Relaxed structures: Pb2FeNbO6

Biaxial strain was applied to Pb2FeNbO6 in the (001) plane. Positive strain is tensile. Indices refer to the conventional cell of the ordered crystal (P4/mmm). The atoms and the rest of the lattice relaxed, so that the only stress is the imposed one.

Pb2FeNbO6 (P4/mmm), -2.4% biaxial strain in the (001) plane, spin-polarized, not the ground state, relaxed in PBE (VASP):
{"group": "P4/mmm", "cell": {"a": 3.892, "c": 8.436}, "sites": [["Fe", "1b", 0, 0, 0.5], ["Nb", "1a", 0, 0, 0], ["O", "2e", 0, 0.5, 0.5], ["O", "2f", 0, 0.5, 0], ["O", "2g", 0, 0, 0.2395], ["Pb", "2h", 0.5, 0.5, 0.2809]]}

Pb2FeNbO6 (P4/mmm), -1.2% biaxial strain in the (001) plane, spin-polarized, not the ground state, relaxed in PBE (VASP):
{"group": "P4/mmm", "cell": {"a": 3.94, "c": 8.311}, "sites": [["Fe", "1b", 0, 0, 0.5], ["Nb", "1a", 0, 0, 0], ["O", "2e", 0, 0.5, 0.5], ["O", "2f", 0, 0.5, 0], ["O", "2g", 0, 0, 0.2413], ["Pb", "2h", 0.5, 0.5, 0.2812]]}

Pb2FeNbO6 (P4/mmm), +1.2% biaxial strain in the (001) plane, spin-polarized, not the ground state, relaxed in PBE (VASP):
{"group": "P4/mmm", "cell": {"a": 4.036, "c": 8.095}, "sites": [["Fe", "1b", 0, 0, 0.5], ["Nb", "1a", 0, 0, 0], ["O", "2e", 0, 0.5, 0.5], ["O", "2f", 0, 0.5, 0], ["O", "2g", 0, 0, 0.2442], ["Pb", "2h", 0.5, 0.5, 0.2812]]}

Pb2FeNbO6 (P4/mmm), +2.4% biaxial strain in the (001) plane, spin-polarized, not the ground state, relaxed in PBE (VASP):
{"group": "P4/mmm", "cell": {"a": 4.083, "c": 7.99}, "sites": [["Fe", "1b", 0, 0, 0.5], ["Nb", "1a", 0, 0, 0], ["O", "2e", 0, 0.5, 0.5], ["O", "2f", 0, 0.5, 0], ["O", "2g", 0, 0, 0.2457], ["Pb", "2h", 0.5, 0.5, 0.2812]]}

Pb2FeNbO6 (P4/mmm), +2.4% biaxial strain in the (001) plane, other dimensions held, spin-polarized, not the ground state, relaxed in PBE (VASP):
{"group": "P4/mmm", "cell": {"a": 4.083, "c": 8.203}, "sites": [["Fe", "1b", 0, 0, 0.5], ["Nb", "1a", 0, 0, 0], ["O", "2e", 0, 0.5, 0.5], ["O", "2f", 0, 0.5, 0], ["O", "2g", 0, 0, 0.2421], ["Pb", "2h", 0.5, 0.5, 0.2819]]}
